Computed properties of RhPtIrAl3 (P4mm)

RhPtIrAl3 was derived from RhPtNiAl3 (P4mm; itself made from NiAl by substitution) by replacing Ni by Ir.

PBEsol: plane-wave DFT (VASP), gave the structure
PET-OMAD-S: machine-learned potential, relaxed for itself
LDA: plane-wave DFT (Quantum ESPRESSO), relaxed for itself

Computing times, on virtual CPUs of a shared Intel Xeon server
Method | k-points | One run
PBEsol (VASP) | 13×13×4 | not given
LDA (Quantum ESPRESSO) | 13×13×4 | 1.8 min on 4 CPUs
SCAN (VASP) | 13×13×4 | not given
PET-OMAD-S | n/a | under 1 s on 1 CPU
One run is the wall time to compute the 6-atom cell from scratch, at fixed geometry with those k-points, plus any analysis of its bands, orbitals and charges, which differs between methods.

The thermal expansion is from quasi-harmonic theory to first order, for the perfect crystal. Against 85 measured crystals, PBEsol's mean coefficient was typically 8% off in insulators and 12% in metals, mostly too low, and one time in ten a quarter off or more. The phonons were computed in supercells, with k-meshes of their own and a smearing of 0.3 eV. The learned potential's expansion is only a rough guide: typically 10% off PBEsol's, and at times a third or more. A metal's electrons add a small part, which the learned potential leaves out. The heat capacity is that of harmonic phonons and any free electrons at the static lattice, with the work of expansion. Against 97 measured crystals, PBEsol's heat capacity was typically 1.5% off, and one time in ten 5% or more.

Formation energy (eV/atom): PBEsol gives −0.987
Volume per atom (Å³): PBEsol gives 13.65, PET-OMAD-S gives 13.62, LDA gives 13.36
Mean linear thermal expansion coefficient at 300 K (10⁻⁶/K): PBEsol gives 10.2, PET-OMAD-S gives 10.4
Heat capacity at constant pressure at 300 K (J/(K·mol of atoms)): PBEsol gives 23.2, PET-OMAD-S gives 23.1

It has no band gap in PBEsol.

At 0 K, PBEsol finds no imaginary vibration at the zone centre.

The crystal is tetragonal (P4mm). Its primitive cell in POSCAR format:
RhPtIrAl3
1.0
2.8978 0 0
0 2.8978 0
0 0 9.7556
Al Ir Rh Pt
3 1 1 1
Direct
0.5 0.5 0.1785
0.5 0.5 0.498
0.5 0.5 0.8234
0 0 0.6613
0 0 0.3371
0 0 0.0017